Relaxed structures: ScIn2AlN4

In ScIn2AlN4, every Al atom was replaced by B, Ga or Y. Each began in the structure of ScIn2AlN4, and the atoms and the lattice relaxed within its symmetry.

ScIn2BN4 (C2/m), unstable to distortion according to a learned potential, relaxed in PBEsol (VASP):
{"group": "C2/m", "cell": {"a": 10.48, "b": 2.966, "c": 5.631, "beta": 98.24}, "sites": [["B", "2d", 0, 0.5, 0.5], ["In", "4i", 0.2446, 0, 0.7449], ["N", "4i", 0.0943, 0, 0.4135], ["N", "4i", 0.125, 0.5, 0.8966], ["Sc", "2a", 0, 0, 0]]}
